Relaxed structures: Mg7Sb

In Mg7Sb, one Mg atom in 42 (site 2 of 3) was replaced by Ag, Cd or In. All runs used one cell of 48 atoms, in which the atoms and the lattice relaxed.

Mg7Sb (P-6m2), relaxed in r2SCAN (our DFT code):
{"group": "P-6m2", "cell": {"a": 6.274, "c": 5.309}, "sites": [["Mg", "1a", 0, 0, 0], ["Mg", "3j", 0.5011, 0.0021, 0], ["Mg", "3k", 0.3323, 0.1661, 0.5], ["Sb", "1d", "1/3", "2/3", 0.5]]}

Mg7Sb (P-6m2), relaxed in PBEsol (our DFT code):
{"group": "P-6m2", "cell": {"a": 6.277, "c": 5.285}, "sites": [["Mg", "1a", 0, 0, 0], ["Mg", "3j", 0.5009, 0.0018, 0], ["Mg", "3k", 0.3321, 0.166, 0.5], ["Sb", "1d", "1/3", "2/3", 0.5]]}

Mg7Sb (P-6m2), relaxed in AM05 (VASP):
{"group": "P-6m2", "cell": {"a": 6.286, "c": 5.283}, "sites": [["Mg", "1a", 0, 0, 0], ["Mg", "3j", 0.5007, 0.0014, 0], ["Mg", "3k", 0.3324, 0.1662, 0.5], ["Sb", "1d", "1/3", "2/3", 0.5]]}

Mg7Sb (P-6m2), relaxed in HSE06 (our DFT code):
{"group": "P-6m2", "cell": {"a": 6.283, "c": 5.343}, "sites": [["Mg", "1a", 0, 0, 0], ["Mg", "3j", 0.0024, 0.5012, 0], ["Mg", "3k", 0.166, 0.332, 0.5], ["Sb", "1f", "2/3", "1/3", 0.5]]}

Ag substituting for Mg (site 2 of 3) in Mg7Sb (P-6m2), 1 in 42, relaxed in r2SCAN (our DFT code):
{"group": "Amm2", "cell": {"a": 10.636, "b": 18.766, "c": 10.842}, "sites": [["Ag", "2a", 0, 0, 0.8036], ["Mg", "2a", 0, 0, 0.3253], ["Mg", "2b", 0.5, 0, 0.3389], ["Mg", "2b", 0.5, 0, 0.8313], ["Mg", "4c", 0.2511, 0, 0.4993], ["Mg", "4d", 0, 0.0799, 0.0693], ["Mg", "4d", 0, 0.0813, 0.5814], ["Mg", "4d", 0, 0.1628, 0.8321], ["Mg", "4d", 0, 0.1666, 0.3265], ["Mg", "4d", 0, 0.2478, 0.0825], ["Mg", "4e", 0.5, 0.0837, 0.5868], ["Mg", "4e", 0.5, 0.0861, 0.0892], ["Mg", "4e", 0.5, 0.1669, 0.3373], ["Mg", "4e", 0.5, 0.1676, 0.8339], ["Mg", "4e", 0.5, 0.2494, 0.5856], ["Mg", "8f", 0.2436, 0.0813, 0.7561], ["Mg", "8f", 0.2491, 0.0834, 0.2504], ["Mg", "8f", 0.2495, 0.2485, 0.7513], ["Mg", "8f", 0.2507, 0.1677, 0.0014], ["Sb", "4c", 0.2759, 0, 0.0056], ["Sb", "8f", 0.2348, 0.1658, 0.5013]]}

Ag substituting for Mg (site 2 of 3) in Mg7Sb (P-6m2), 1 in 42, relaxed in PBEsol (our DFT code):
{"group": "Amm2", "cell": {"a": 10.602, "b": 18.738, "c": 10.826}, "sites": [["Ag", "2a", 0, 0, 0.8063], ["Mg", "2a", 0, 0, 0.3257], ["Mg", "2b", 0.5, 0, 0.3381], ["Mg", "2b", 0.5, 0, 0.8315], ["Mg", "4c", 0.2512, 0, 0.4989], ["Mg", "4d", 0, 0.0795, 0.0678], ["Mg", "4d", 0, 0.0808, 0.582], ["Mg", "4d", 0, 0.1631, 0.8319], ["Mg", "4d", 0, 0.1666, 0.3267], ["Mg", "4d", 0, 0.2481, 0.0826], ["Mg", "4e", 0.5, 0.0839, 0.5868], ["Mg", "4e", 0.5, 0.0861, 0.089], ["Mg", "4e", 0.5, 0.1667, 0.3376], ["Mg", "4e", 0.5, 0.1672, 0.8342], ["Mg", "4e", 0.5, 0.2492, 0.5852], ["Mg", "8f", 0.243, 0.0811, 0.7563], ["Mg", "8f", 0.249, 0.0834, 0.2503], ["Mg", "8f", 0.2497, 0.2485, 0.7513], ["Mg", "8f", 0.2507, 0.1677, 0.0013], ["Sb", "4c", 0.2733, 0, 0.0052], ["Sb", "8f", 0.2349, 0.1655, 0.5016]]}

Ag substituting for Mg (site 2 of 3) in Mg7Sb (P-6m2), 1 in 42, relaxed in HSE06 (our DFT code):
{"group": "Amm2", "cell": {"a": 10.722, "b": 18.795, "c": 10.867}, "sites": [["Ag", "2a", 0, 0, 0.8612], ["Mg", "2a", 0, 0, 0.3426], ["Mg", "2b", 0.5, 0, 0.327], ["Mg", "2b", 0.5, 0, 0.8357], ["Mg", "4c", 0.251, 0, 0.1675], ["Mg", "4d", 0, 0.0797, 0.5973], ["Mg", "4d", 0, 0.0807, 0.0848], ["Mg", "4d", 0, 0.1625, 0.8339], ["Mg", "4d", 0, 0.1666, 0.3412], ["Mg", "4d", 0, 0.2473, 0.5835], ["Mg", "4e", 0.5, 0.0839, 0.0799], ["Mg", "4e", 0.5, 0.0863, 0.5771], ["Mg", "4e", 0.5, 0.1668, 0.329], ["Mg", "4e", 0.5, 0.168, 0.8332], ["Mg", "4e", 0.5, 0.2492, 0.0814], ["Mg", "8f", 0.2435, 0.0813, 0.9103], ["Mg", "8f", 0.249, 0.0832, 0.4165], ["Mg", "8f", 0.2494, 0.2485, 0.9155], ["Mg", "8f", 0.2504, 0.1676, 0.6655], ["Sb", "4c", 0.2805, 0, 0.6613], ["Sb", "8f", 0.2284, 0.1658, 0.1656]]}

Cd substituting for Mg (site 2 of 3) in Mg7Sb (P-6m2), 1 in 42, relaxed in r2SCAN (our DFT code):
{"group": "Amm2", "cell": {"a": 10.683, "b": 18.789, "c": 10.848}, "sites": [["Cd", "2a", 0, 0, 0.8213], ["Mg", "2a", 0, 0, 0.3267], ["Mg", "2b", 0.5, 0, 0.338], ["Mg", "2b", 0.5, 0, 0.8299], ["Mg", "4c", 0.2504, 0, 0.499], ["Mg", "4d", 0, 0.081, 0.074], ["Mg", "4d", 0, 0.0815, 0.5811], ["Mg", "4d", 0, 0.1642, 0.8334], ["Mg", "4d", 0, 0.1665, 0.3268], ["Mg", "4d", 0, 0.248, 0.0834], ["Mg", "4e", 0.5, 0.0837, 0.5851], ["Mg", "4e", 0.5, 0.0866, 0.0887], ["Mg", "4e", 0.5, 0.1667, 0.3365], ["Mg", "4e", 0.5, 0.1681, 0.8335], ["Mg", "4e", 0.5, 0.2493, 0.5846], ["Mg", "8f", 0.249, 0.0826, 0.7537], ["Mg", "8f", 0.2495, 0.0832, 0.2501], ["Mg", "8f", 0.2496, 0.249, 0.7508], ["Mg", "8f", 0.2507, 0.1673, 0.0007], ["Sb", "4c", 0.2805, 0, 0.0045], ["Sb", "8f", 0.2326, 0.1661, 0.5006]]}

Cd substituting for Mg (site 2 of 3) in Mg7Sb (P-6m2), 1 in 42, relaxed in PBEsol (our DFT code):
{"group": "Amm2", "cell": {"a": 10.635, "b": 18.785, "c": 10.841}, "sites": [["Cd", "2a", 0, 0, 0.1781], ["Mg", "2a", 0, 0, 0.673], ["Mg", "2b", 0.5, 0, 0.1699], ["Mg", "2b", 0.5, 0, 0.6627], ["Mg", "4c", 0.2505, 0, 0.5011], ["Mg", "4d", 0, 0.0808, 0.9266], ["Mg", "4d", 0, 0.0814, 0.4188], ["Mg", "4d", 0, 0.1645, 0.1669], ["Mg", "4d", 0, 0.1665, 0.673], ["Mg", "4d", 0, 0.2482, 0.9165], ["Mg", "4e", 0.5, 0.0839, 0.4148], ["Mg", "4e", 0.5, 0.0866, 0.9115], ["Mg", "4e", 0.5, 0.1666, 0.6632], ["Mg", "4e", 0.5, 0.1678, 0.1663], ["Mg", "4e", 0.5, 0.2491, 0.4157], ["Mg", "8f", 0.2484, 0.0824, 0.2461], ["Mg", "8f", 0.2495, 0.0831, 0.7499], ["Mg", "8f", 0.2497, 0.2489, 0.2491], ["Mg", "8f", 0.2505, 0.1673, 0.9994], ["Sb", "4c", 0.2785, 0, 0.9958], ["Sb", "8f", 0.2332, 0.166, 0.4994]]}

Cd substituting for Mg (site 2 of 3) in Mg7Sb (P-6m2), 1 in 42, relaxed in HSE06 (our DFT code):
{"group": "Amm2", "cell": {"a": 10.77, "b": 18.819, "c": 10.87}, "sites": [["Cd", "2a", 0, 0, 0.8438], ["Mg", "2a", 0, 0, 0.3409], ["Mg", "2b", 0.5, 0, 0.3284], ["Mg", "2b", 0.5, 0, 0.8371], ["Mg", "4c", 0.2505, 0, 0.1679], ["Mg", "4d", 0, 0.081, 0.0853], ["Mg", "4d", 0, 0.0811, 0.5922], ["Mg", "4d", 0, 0.164, 0.8325], ["Mg", "4d", 0, 0.1664, 0.3408], ["Mg", "4d", 0, 0.2476, 0.5826], ["Mg", "4e", 0.5, 0.0841, 0.0817], ["Mg", "4e", 0.5, 0.0867, 0.578], ["Mg", "4e", 0.5, 0.1665, 0.3296], ["Mg", "4e", 0.5, 0.1685, 0.8336], ["Mg", "4e", 0.5, 0.2491, 0.0826], ["Mg", "8f", 0.2489, 0.0827, 0.9129], ["Mg", "8f", 0.2493, 0.083, 0.4167], ["Mg", "8f", 0.2496, 0.249, 0.9159], ["Mg", "8f", 0.2502, 0.1672, 0.6662], ["Sb", "4c", 0.2832, 0, 0.6627], ["Sb", "8f", 0.2262, 0.166, 0.166]]}

In substituting for Mg (site 2 of 3) in Mg7Sb (P-6m2), 1 in 42, relaxed in r2SCAN (our DFT code):
{"group": "Amm2", "cell": {"a": 10.695, "b": 18.792, "c": 10.865}, "sites": [["In", "2a", 0, 0, 0.8444], ["Mg", "2a", 0, 0, 0.3404], ["Mg", "2b", 0.5, 0, 0.3287], ["Mg", "2b", 0.5, 0, 0.8366], ["Mg", "4c", 0.251, 0, 0.1683], ["Mg", "4d", 0, 0.0817, 0.5905], ["Mg", "4d", 0, 0.082, 0.0877], ["Mg", "4d", 0, 0.165, 0.8326], ["Mg", "4d", 0, 0.1663, 0.3397], ["Mg", "4d", 0, 0.2481, 0.5825], ["Mg", "4e", 0.5, 0.0836, 0.0811], ["Mg", "4e", 0.5, 0.0872, 0.5771], ["Mg", "4e", 0.5, 0.1664, 0.3293], ["Mg", "4e", 0.5, 0.1684, 0.8321], ["Mg", "4e", 0.5, 0.2492, 0.0811], ["Mg", "8f", 0.2495, 0.0832, 0.4162], ["Mg", "8f", 0.2496, 0.2492, 0.9156], ["Mg", "8f", 0.2505, 0.1673, 0.6657], ["Mg", "8f", 0.2509, 0.083, 0.913], ["Sb", "4c", 0.2828, 0, 0.6615], ["Sb", "8f", 0.2318, 0.166, 0.1653]]}

In substituting for Mg (site 2 of 3) in Mg7Sb (P-6m2), 1 in 42, relaxed in PBEsol (our DFT code):
{"group": "Amm2", "cell": {"a": 10.635, "b": 18.798, "c": 10.863}, "sites": [["In", "2b", 0.5, 0, 0.8229], ["Mg", "2a", 0, 0, 0.3368], ["Mg", "2a", 0, 0, 0.8294], ["Mg", "2b", 0.5, 0, 0.3263], ["Mg", "4c", 0.2491, 0, 0.4981], ["Mg", "4d", 0, 0.0837, 0.585], ["Mg", "4d", 0, 0.0872, 0.0888], ["Mg", "4d", 0, 0.1664, 0.3369], ["Mg", "4d", 0, 0.168, 0.8342], ["Mg", "4d", 0, 0.2491, 0.5846], ["Mg", "4e", 0.5, 0.0817, 0.0759], ["Mg", "4e", 0.5, 0.082, 0.5789], ["Mg", "4e", 0.5, 0.1655, 0.8335], ["Mg", "4e", 0.5, 0.1664, 0.327], ["Mg", "4e", 0.5, 0.2484, 0.0839], ["Mg", "8f", 0.2496, 0.083, 0.7532], ["Mg", "8f", 0.2498, 0.1672, 0.0004], ["Mg", "8f", 0.2503, 0.2492, 0.7508], ["Mg", "8f", 0.2504, 0.0832, 0.25], ["Sb", "4c", 0.2196, 0, 0.0042], ["Sb", "8f", 0.2664, 0.166, 0.5011]]}

In substituting for Mg (site 2 of 3) in Mg7Sb (P-6m2), 1 in 42, relaxed in AM05 (VASP):
{"group": "Amm2", "cell": {"a": 10.614, "b": 18.838, "c": 10.879}, "sites": [["In", "2a", 0, 0, 0.8419], ["Mg", "2a", 0, 0, 0.3389], ["Mg", "2b", 0.5, 0, 0.3301], ["Mg", "2b", 0.5, 0, 0.8365], ["Mg", "4c", 0.2505, 0, 0.1677], ["Mg", "4d", 0, 0.0818, 0.5895], ["Mg", "4d", 0, 0.0824, 0.0867], ["Mg", "4d", 0, 0.1657, 0.8329], ["Mg", "4d", 0, 0.1664, 0.3383], ["Mg", "4d", 0, 0.2488, 0.5826], ["Mg", "4e", 0.5, 0.0836, 0.0815], ["Mg", "4e", 0.5, 0.0869, 0.578], ["Mg", "4e", 0.5, 0.1665, 0.3299], ["Mg", "4e", 0.5, 0.1678, 0.832], ["Mg", "4e", 0.5, 0.2492, 0.0816], ["Mg", "8f", 0.2496, 0.2493, 0.9156], ["Mg", "8f", 0.2496, 0.0832, 0.4162], ["Mg", "8f", 0.2503, 0.1672, 0.6658], ["Mg", "8f", 0.2505, 0.083, 0.9135], ["Sb", "4c", 0.2785, 0, 0.6624], ["Sb", "8f", 0.2365, 0.166, 0.1655]]}

In substituting for Mg (site 2 of 3) in Mg7Sb (P-6m2), 1 in 42, relaxed in HSE06 (our DFT code):
{"group": "Amm2", "cell": {"a": 10.788, "b": 18.827, "c": 10.875}, "sites": [["In", "2b", 0.5, 0, 0.8229], ["Mg", "2a", 0, 0, 0.338], ["Mg", "2a", 0, 0, 0.8292], ["Mg", "2b", 0.5, 0, 0.3249], ["Mg", "4c", 0.2485, 0, 0.4977], ["Mg", "4d", 0, 0.0842, 0.5849], ["Mg", "4d", 0, 0.0872, 0.089], ["Mg", "4d", 0, 0.1662, 0.3381], ["Mg", "4d", 0, 0.1689, 0.8339], ["Mg", "4d", 0, 0.2488, 0.5845], ["Mg", "4e", 0.5, 0.0813, 0.5785], ["Mg", "4e", 0.5, 0.082, 0.0759], ["Mg", "4e", 0.5, 0.165, 0.8345], ["Mg", "4e", 0.5, 0.1662, 0.3258], ["Mg", "4e", 0.5, 0.2477, 0.0843], ["Mg", "8f", 0.2493, 0.083, 0.7535], ["Mg", "8f", 0.25, 0.1673, 0.0003], ["Mg", "8f", 0.2503, 0.2491, 0.7507], ["Mg", "8f", 0.2506, 0.0831, 0.2498], ["Sb", "4c", 0.2148, 0, 0.004], ["Sb", "8f", 0.2751, 0.1658, 0.5011]]}
